Relaxed structures: LaIr4Se8

In LaIr4Se8, one Se atom in 16 (site 1 of 2) was replaced by Cl or Br. All runs used one cell of 26 atoms, in which the atoms and the lattice relaxed.

Cl substituting for Se (site 1 of 2) in LaIr4Se8 (R-3m), 1 in 16, relaxed in r2SCAN (VASP):
{"group": "R3m", "cell": {"a": 7.572, "c": 37.407}, "sites": [["Cl", "3a", 0, 0, 0.8829], ["Ir", "3a", 0, 0, 0.2499], ["Ir", "3a", 0, 0, 0.7497], ["Ir", "9b", 0.0022, 0.5011, 0.7494], ["Ir", "9b", 0.0057, 0.5028, 0.2508], ["La", "3a", 0, 0, 0.0003], ["La", "3a", 0, 0, 0.4995], ["Se", "3a", 0, 0, 0.1182], ["Se", "3a", 0, 0, 0.384], ["Se", "3a", 0, 0, 0.6156], ["Se", "9b", 0.0064, 0.5032, 0.8837], ["Se", "9b", 0.0079, 0.504, 0.3833], ["Se", "9b", 0.1702, 0.3405, 0.4493], ["Se", "9b", 0.1708, 0.3416, 0.9501]]}

Cl substituting for Se (site 1 of 2) in LaIr4Se8 (R-3m), 1 in 16, relaxed in PBEsol (VASP):
{"group": "R3m", "cell": {"a": 7.578, "c": 36.045}, "sites": [["Cl", "3a", 0, 0, 0.1166], ["Ir", "3a", 0, 0, 0.25], ["Ir", "3a", 0, 0, 0.75], ["Ir", "9b", 0.1669, 0.3339, 0.5837], ["Ir", "9b", 0.1689, 0.3379, 0.0828], ["La", "3a", 0, 0, 0.5004], ["La", "3a", 0, 0, 0.9995], ["Se", "3a", 0, 0, 0.3843], ["Se", "3a", 0, 0, 0.6176], ["Se", "3a", 0, 0, 0.882], ["Se", "9b", 0.0076, 0.5038, 0.8837], ["Se", "9b", 0.0088, 0.5044, 0.383], ["Se", "9b", 0.1707, 0.3415, 0.45], ["Se", "9b", 0.1709, 0.3418, 0.9501]]}

Br substituting for Se (site 1 of 2) in LaIr4Se8 (R-3m), 1 in 16, relaxed in r2SCAN (VASP):
{"group": "R3m", "cell": {"a": 7.59, "c": 37.29}, "sites": [["Br", "3a", 0, 0, 0.121], ["Ir", "3a", 0, 0, 0.25], ["Ir", "3a", 0, 0, 0.7499], ["Ir", "9b", 0.1677, 0.3354, 0.5838], ["Ir", "9b", 0.1703, 0.3405, 0.0825], ["La", "3a", 0, 0, 0.5002], ["La", "3a", 0, 0, 0.9994], ["Se", "3a", 0, 0, 0.3835], ["Se", "3a", 0, 0, 0.616], ["Se", "3a", 0, 0, 0.8818], ["Se", "9b", 0.0066, 0.5033, 0.884], ["Se", "9b", 0.0076, 0.5038, 0.3832], ["Se", "9b", 0.1698, 0.3396, 0.4494], ["Se", "9b", 0.1707, 0.3414, 0.9499]]}

Br substituting for Se (site 1 of 2) in LaIr4Se8 (R-3m), 1 in 16, relaxed in PBEsol (VASP):
{"group": "R3m", "cell": {"a": 7.593, "c": 35.939}, "sites": [["Br", "3a", 0, 0, 0.8792], ["Ir", "3a", 0, 0, 0.2502], ["Ir", "3a", 0, 0, 0.7502], ["Ir", "9b", 0.0006, 0.5003, 0.7498], ["Ir", "9b", 0.0062, 0.5031, 0.2505], ["La", "3a", 0, 0, 0.0008], ["La", "3a", 0, 0, 0.4999], ["Se", "3a", 0, 0, 0.1181], ["Se", "3a", 0, 0, 0.3825], ["Se", "3a", 0, 0, 0.6168], ["Se", "9b", 0.0081, 0.5041, 0.8835], ["Se", "9b", 0.0088, 0.5044, 0.3834], ["Se", "9b", 0.1703, 0.3406, 0.4498], ["Se", "9b", 0.1707, 0.3413, 0.9503]]}
